Relaxed structures from a DFT study of 2H-MoS2 (P63/mmc) with V on 12.5% of the Mo sites (2.3×10²¹ cm⁻³); bulk layered crystal, periodic array of neutral dopants, at the undoped r2SCAN+rVV10 lattice

They can include metastable forms, forms that only their symmetry keeps from distorting, and reference structures, such as a clean host or a free molecule. Many lattices were held, and may come from another functional.

A doped cell (Mo7VS16), relaxed in r2SCAN+rVV10 on the undoped crystal's lattice:
{"group": "P-6m2", "cell": {"a": 6.346, "c": 12.436}, "sites": [["Mo", "1e", "2/3", "1/3", 0], ["Mo", "3j", "1/6", 0.3333, 0], ["Mo", "3k", 0.5002, 0.0003, 0.5], ["S", "2g", 0, 0, 0.1252], ["S", "2i", "2/3", "1/3", 0.3752], ["S", "6n", 0.0001, 0.5001, 0.1253], ["S", "6n", 0.1633, 0.3266, 0.378], ["V", "1b", 0, 0, 0.5]]}
